Crystal record: InGaBAlAs4 (Pm)

InGaBAlAs4 was derived from InGa2AlP4 (Pm; itself made from InGaP2 by substitution) by replacing 50% of the Ga by B in an ordered pattern, then replacing P by As.

We optimised the atoms and lattice with plane-wave r2SCAN in our DFT code, keeping the symmetry. For comparison we relaxed it with the hybrid HSE06 (our DFT code) and PBEsol (our DFT code).

Computing times, on virtual CPUs of a shared AMD EPYC server
Method | k-points | One run
r2SCAN (our DFT code) | 7×11×6 | 3.8 min on 1 CPU
PBEsol (our DFT code) | 7×11×6 | 2.2 min on 1 CPU
LAK (VASP) | 7×11×6 | not given
mTASK (VASP) | 7×11×6 | not given
HSE12s (our DFT code) | 7×10×6 | 2.1 min on 8 CPUs
HSE06 (our DFT code) | 7×10×6 | 1.9 min on 8 CPUs
One run is the wall time to compute the 8-atom cell from scratch, at fixed geometry with those k-points, plus any analysis of its bands, orbitals and charges, which differs between methods.

The crystal is monoclinic, Pm (No. 6), with a = 6.830 Å, b = 3.922 Å, c = 6.909 Å, β = 110.0°. Its sites are Al 1a (0.501, 0, 0.500); As 1a (0.878, 0, 0.671), 1a (0.346, 0, 0.115), 1b (0.389, 1/2, 0.629), 1b (0.889, 1/2, 0.095); B 1a (0.004, 0, 0.996); Ga 1b (0.498, 1/2, 0.997); In 1b (0.995, 1/2, 0.496).

Band gap (eV): r2SCAN gives 0.12, HSE06 gives 0.47, PBEsol gives 0.00
Formation energy (eV/atom): r2SCAN gives −0.203, HSE06 gives −0.189, PBEsol gives −0.063
Volume per atom (Å³): r2SCAN gives 21.73, HSE06 gives 21.70, PBEsol gives 21.51
Bulk modulus (GPa): PBEsol gives 73

The r2SCAN gap is so narrow that the bands may be crossed or inverted. Local-orbital BLYP in the program SIESTA disagrees on the volume per atom, giving 23.90 Å³. The tight-binding model GFN1-xTB has no result, as it failed a test of convergence.

At 0 K, r2SCAN finds no imaginary vibration at the zone centre.